Tetragonal Ba2LaVO6 from first principles

Ba2LaVO6 was derived from Ba2BiVO6 (I4/m; itself made from SrTiO3 by substitution) by replacing Bi by La.

Method
VASP relaxed the cell in PBEsol, with PBE PAW potentials (O, V_sv, Ba_sv, La), a 520 eV cutoff, Gaussian smearing of 0.1 eV. That geometry also served for LAK (VASP). A copy was also relaxed with the machine-learned potential PET-OMat-S.

Computing times, on virtual CPUs of a shared server
Method | k-points | One run
PBEsol (VASP) | 8×8×8 | 5.5 min on 2 CPUs
LAK (VASP) | 8×8×8 | 5.1 min on 6 CPUs
PET-OMat-S | n/a | under 1 s on 1 CPU
One run is the wall time to compute the 10-atom cell from scratch, at fixed geometry with those k-points, plus any analysis of its bands, orbitals and charges, which differs between methods.

Structure
The crystal is tetragonal (I4/m). Its primitive cell in fractional coordinates:
a, b, c = 5.967, 5.967, 5.967 Å; α, β, γ = 120.35°, 120.35°, 89.4°
O 0.8121 0.2568 0.0689
O 0.2568 0.1879 0.4447
O 0.7432 0.8121 0.5553
O 0.1879 0.7432 0.9311
O 0.7763 0.7763 0
O 0.2237 0.2237 0
V 0 0 0
Ba 0.75 0.25 0.5
Ba 0.25 0.75 0.5
La 0.5 0.5 0

Properties
Property | Method and value
Band gap (eV) | PBEsol gives 1.55, LAK gives 2.05
Formation energy (eV/atom) | PBEsol gives −2.927
Volume per atom (Å³) | PBEsol gives 14.94, PET-OMat-S gives 15.62
Bulk modulus (GPa) | PET-OMat-S gives 123

In PBEsol the gap is indirect; the valence edge is mainly O p; the conduction edge is mainly V d.

Stability
At 0 K, PET-OMat-S finds no imaginary vibration in a supercell of 80 atoms.